Crystal record: Zn4BiAs2 (P1)

This crystal was built from Sn4SbAs2 (I-42m) by rearranging the As and Sb atoms into a pattern of space group P1, then replacing Sb by Bi, then replacing Sn by Zn.

Method
Structure relaxed by PBEsol in our DFT code. Also run on that structure: r2SCAN (VASP). Relaxed separately: the machine-learned potential PET-OMat-S.

Computing times, on virtual CPUs of a shared AMD EPYC server
Method | k-points | One run
PBEsol (our DFT code) | 4×5×4 | 2.3 min on 1 CPU
r2SCAN (VASP) | 4×5×4 | not given
PET-OMat-S | n/a | under 1 s on 1 CPU
One run is the wall time to compute the 14-atom cell from scratch, at fixed geometry with those k-points, plus any analysis of its bands, orbitals and charges, which differs between methods.

An atom moved by 1.3 Å as the cell relaxed, so its bonds may not be those that it was built with. The cell's proportions changed by 37% as it relaxed. The density of states is a broadened average over interpolated bands, and can be 20% or more from the value at the Fermi level itself.

Structure
The crystal is triclinic, P1 (No. 1), with a = 5.995 Å, b = 6.061 Å, c = 7.833 Å, α = 81.7°, β = 89.9°, γ = 89.0°. Its sites are As (0.978, 0.518, 0.290), (0.521, 0.978, 0.783), (0.515, 0.909, 0.300), (0.014, 0.117, 0.996); Bi (0.992, 0.467, 0.720), (0.474, 0.397, 0.547); Zn (0.054, 0.713, 0.001), (0.769, 0.961, 0.534), (0.271, 0.273, 0.194), (0.443, 0.570, 0.863), (0.615, 0.176, 0.027), (0.125, 0.858, 0.392), (0.604, 0.573, 0.156), (0.127, 0.989, 0.695).

Properties
Method | Formation energy (eV/atom) | Volume per atom (Å³) | Bulk modulus (GPa) | Density of states within 0.4 eV of E_F (states/eV per atom)
PBEsol | 0.070 | 20.11 | n/a | 0.26
PET-OMat-S | 0.041 | 21.83 | 29 | n/a
r2SCAN | n/a | n/a | n/a | 0.22

It has no band gap in PBEsol.

Stability
At 0 K, PET-OMat-S finds no imaginary vibration in a supercell of 56 atoms. In PBEsol it is unstable against its elements.